Relaxed structures: Y3Pd2In3

Biaxial strain was applied to Y3Pd2In3 in the (0001) plane. Positive strain is tensile. Indices refer to the conventional cell of the ordered crystal (P-62m). The atoms and the rest of the lattice relaxed, so that the only stress is the imposed one.

Y3Pd2In3 (P-62m), relaxed in r2SCAN (our DFT code):
{"group": "P-62m", "cell": {"a": 7.68, "c": 3.656}, "sites": [["In", "3g", 0, 0.2334, 0.5], ["Pd", "2d", "1/3", "2/3", 0.5], ["Y", "3f", 0, 0.5824, 0]]}

Y3Pd2In3 (P-62m), relaxed in PBEsol (our DFT code):
{"group": "P-62m", "cell": {"a": 7.6, "c": 3.618}, "sites": [["In", "3g", 0, 0.234, 0.5], ["Pd", "2d", "1/3", "2/3", 0.5], ["Y", "3f", 0, 0.5831, 0]]}

Y3Pd2In3 (P-62m), relaxed in r2SCAN+D3(BJ) (our DFT code):
{"group": "P-62m", "cell": {"a": 7.641, "c": 3.629}, "sites": [["In", "3g", 0, 0.2329, 0.5], ["Pd", "2d", "1/3", "2/3", 0.5], ["Y", "3f", 0, 0.5828, 0]]}

Y3Pd2In3 (P-62m), relaxed in rMS-RPBEl (VASP):
{"group": "P-62m", "cell": {"a": 7.696, "c": 3.673}, "sites": [["In", "3g", 0, 0.2337, 0.5], ["Pd", "2d", "1/3", "2/3", 0.5], ["Y", "3f", 0, 0.5827, 0]]}

Y3Pd2In3 (P-62m), relaxed in HSE06 (our DFT code):
{"group": "P-62m", "cell": {"a": 7.616, "c": 3.737}, "sites": [["In", "3g", 0, 0.234, 0.5], ["Pd", "2d", "1/3", "2/3", 0.5], ["Y", "3f", 0, 0.5838, 0]]}

Y3Pd2In3 (P-62m), relaxed in HSEsol (our DFT code):
{"group": "P-62m", "cell": {"a": 7.532, "c": 3.698}, "sites": [["In", "3g", 0, 0.2338, 0.5], ["Pd", "2d", "1/3", "2/3", 0.5], ["Y", "3f", 0, 0.5838, 0]]}

Y3Pd2In3 (P-62m), -0.8% biaxial strain in the (0001) plane, relaxed in r2SCAN (our DFT code):
{"group": "P-62m", "cell": {"a": 7.619, "c": 3.689}, "sites": [["In", "3g", 0, 0.2337, 0.5], ["Pd", "2d", "1/3", "2/3", 0.5], ["Y", "3f", 0, 0.5831, 0]]}

Y3Pd2In3 (P-62m), -0.8% biaxial strain in the (0001) plane, relaxed in PBEsol (our DFT code):
{"group": "P-62m", "cell": {"a": 7.539, "c": 3.653}, "sites": [["In", "3g", 0, 0.2343, 0.5], ["Pd", "2d", "1/3", "2/3", 0.5], ["Y", "3f", 0, 0.5838, 0]]}

Y3Pd2In3 (P-62m), -0.8% biaxial strain in the (0001) plane, relaxed in r2SCAN+D3(BJ) (our DFT code):
{"group": "P-62m", "cell": {"a": 7.579, "c": 3.66}, "sites": [["In", "3g", 0, 0.2333, 0.5], ["Pd", "2d", "1/3", "2/3", 0.5], ["Y", "3f", 0, 0.5834, 0]]}

Y3Pd2In3 (P-62m), -0.8% biaxial strain in the (0001) plane, relaxed in rMS-RPBEl (VASP):
{"group": "P-62m", "cell": {"a": 7.634, "c": 3.709}, "sites": [["In", "3g", 0, 0.2347, 0.5], ["Pd", "2d", "1/3", "2/3", 0.5], ["Y", "3f", 0, 0.5836, 0]]}

Y3Pd2In3 (P-62m), -0.8% biaxial strain in the (0001) plane, relaxed in HSE06 (our DFT code):
{"group": "P-62m", "cell": {"a": 7.554, "c": 3.77}, "sites": [["In", "3g", 0, 0.2346, 0.5], ["Pd", "2d", "1/3", "2/3", 0.5], ["Y", "3f", 0, 0.5849, 0]]}

Y3Pd2In3 (P-62m), -0.8% biaxial strain in the (0001) plane, relaxed in HSEsol (our DFT code):
{"group": "P-62m", "cell": {"a": 7.471, "c": 3.731}, "sites": [["In", "3g", 0, 0.2344, 0.5], ["Pd", "2d", "1/3", "2/3", 0.5], ["Y", "3f", 0, 0.5849, 0]]}

Y3Pd2In3 (P-62m), -1.6% biaxial strain in the (0001) plane, relaxed in r2SCAN (our DFT code):
{"group": "P-62m", "cell": {"a": 7.557, "c": 3.731}, "sites": [["In", "3g", 0, 0.2344, 0.5], ["Pd", "2d", "1/3", "2/3", 0.5], ["Y", "3f", 0, 0.5842, 0]]}

Y3Pd2In3 (P-62m), -1.6% biaxial strain in the (0001) plane, relaxed in PBEsol (our DFT code):
{"group": "P-62m", "cell": {"a": 7.478, "c": 3.695}, "sites": [["In", "3g", 0, 0.235, 0.5], ["Pd", "2d", "1/3", "2/3", 0.5], ["Y", "3f", 0, 0.5849, 0]]}

Y3Pd2In3 (P-62m), -1.6% biaxial strain in the (0001) plane, relaxed in r2SCAN+D3(BJ) (our DFT code):
{"group": "P-62m", "cell": {"a": 7.518, "c": 3.7}, "sites": [["In", "3g", 0, 0.2338, 0.5], ["Pd", "2d", "1/3", "2/3", 0.5], ["Y", "3f", 0, 0.5844, 0]]}

Y3Pd2In3 (P-62m), -1.6% biaxial strain in the (0001) plane, relaxed in rMS-RPBEl (VASP):
{"group": "P-62m", "cell": {"a": 7.573, "c": 3.758}, "sites": [["In", "3g", 0, 0.2359, 0.5], ["Pd", "2d", "1/3", "2/3", 0.5], ["Y", "3f", 0, 0.585, 0]]}

Y3Pd2In3 (P-62m), -1.6% biaxial strain in the (0001) plane, relaxed in HSE06 (our DFT code):
{"group": "P-62m", "cell": {"a": 7.493, "c": 3.8}, "sites": [["In", "3g", 0, 0.2351, 0.5], ["Pd", "2d", "1/3", "2/3", 0.5], ["Y", "3f", 0, 0.5857, 0]]}

Y3Pd2In3 (P-62m), -1.6% biaxial strain in the (0001) plane, relaxed in HSEsol (our DFT code):
{"group": "P-62m", "cell": {"a": 7.411, "c": 3.762}, "sites": [["In", "3g", 0, 0.2349, 0.5], ["Pd", "2d", "1/3", "2/3", 0.5], ["Y", "3f", 0, 0.5857, 0]]}

Y3Pd2In3 (P-62m), -2.4% biaxial strain in the (0001) plane, relaxed in r2SCAN (our DFT code):
{"group": "P-62m", "cell": {"a": 7.496, "c": 3.782}, "sites": [["In", "3g", 0, 0.2353, 0.5], ["Pd", "2d", "1/3", "2/3", 0.5], ["Y", "3f", 0, 0.5856, 0]]}

Y3Pd2In3 (P-62m), -2.4% biaxial strain in the (0001) plane, relaxed in PBEsol (our DFT code):
{"group": "P-62m", "cell": {"a": 7.417, "c": 3.744}, "sites": [["In", "3g", 0, 0.2357, 0.5], ["Pd", "2d", "1/3", "2/3", 0.5], ["Y", "3f", 0, 0.5861, 0]]}

Y3Pd2In3 (P-62m), -2.4% biaxial strain in the (0001) plane, relaxed in r2SCAN+D3(BJ) (our DFT code):
{"group": "P-62m", "cell": {"a": 7.457, "c": 3.751}, "sites": [["In", "3g", 0, 0.2345, 0.5], ["Pd", "2d", "1/3", "2/3", 0.5], ["Y", "3f", 0, 0.5857, 0]]}

Y3Pd2In3 (P-62m), -2.4% biaxial strain in the (0001) plane, relaxed in rMS-RPBEl (VASP):
{"group": "P-62m", "cell": {"a": 7.511, "c": 3.816}, "sites": [["In", "3g", 0, 0.2368, 0.5], ["Pd", "2d", "1/3", "2/3", 0.5], ["Y", "3f", 0, 0.5865, 0]]}

Y3Pd2In3 (P-62m), -2.4% biaxial strain in the (0001) plane, relaxed in HSE06 (our DFT code):
{"group": "P-62m", "cell": {"a": 7.433, "c": 3.831}, "sites": [["In", "3g", 0, 0.2356, 0.5], ["Pd", "2d", "1/3", "2/3", 0.5], ["Y", "3f", 0, 0.5864, 0]]}

Y3Pd2In3 (P-62m), -2.4% biaxial strain in the (0001) plane, relaxed in HSEsol (our DFT code):
{"group": "P-62m", "cell": {"a": 7.35, "c": 3.793}, "sites": [["In", "3g", 0, 0.2355, 0.5], ["Pd", "2d", "1/3", "2/3", 0.5], ["Y", "3f", 0, 0.5864, 0]]}

Y3Pd2In3 (P-62m), -2.4% biaxial strain in the (0001) plane, other dimensions held, relaxed in r2SCAN (our DFT code):
{"group": "P-62m", "cell": {"a": 7.496, "c": 3.656}, "sites": [["In", "3g", 0, 0.2331, 0.5], ["Pd", "2d", "1/3", "2/3", 0.5], ["Y", "3f", 0, 0.5844, 0]]}

Y3Pd2In3 (P-62m), -2.4% biaxial strain in the (0001) plane, other dimensions held, relaxed in PBEsol (our DFT code):
{"group": "P-62m", "cell": {"a": 7.417, "c": 3.618}, "sites": [["In", "3g", 0, 0.2336, 0.5], ["Pd", "2d", "1/3", "2/3", 0.5], ["Y", "3f", 0, 0.5852, 0]]}

Y3Pd2In3 (P-62m), -2.4% biaxial strain in the (0001) plane, other dimensions held, relaxed in r2SCAN+D3(BJ) (our DFT code):
{"group": "P-62m", "cell": {"a": 7.457, "c": 3.629}, "sites": [["In", "3g", 0, 0.2327, 0.5], ["Pd", "2d", "1/3", "2/3", 0.5], ["Y", "3f", 0, 0.5847, 0]]}

Y3Pd2In3 (P-62m), -2.4% biaxial strain in the (0001) plane, other dimensions held, relaxed in rMS-RPBEl (VASP):
{"group": "P-62m", "cell": {"a": 7.511, "c": 3.674}, "sites": [["In", "3g", 0, 0.2353, 0.5], ["Pd", "2d", "1/3", "2/3", 0.5], ["Y", "3f", 0, 0.5856, 0]]}

Y3Pd2In3 (P-62m), -2.4% biaxial strain in the (0001) plane, other dimensions held, relaxed in HSE06 (our DFT code):
{"group": "P-62m", "cell": {"a": 7.433, "c": 3.738}, "sites": [["In", "3g", 0, 0.2341, 0.5], ["Pd", "2d", "1/3", "2/3", 0.5], ["Y", "3f", 0, 0.5861, 0]]}

Y3Pd2In3 (P-62m), -2.4% biaxial strain in the (0001) plane, other dimensions held, relaxed in HSEsol (our DFT code):
{"group": "P-62m", "cell": {"a": 7.35, "c": 3.698}, "sites": [["In", "3g", 0, 0.2339, 0.5], ["Pd", "2d", "1/3", "2/3", 0.5], ["Y", "3f", 0, 0.5861, 0]]}
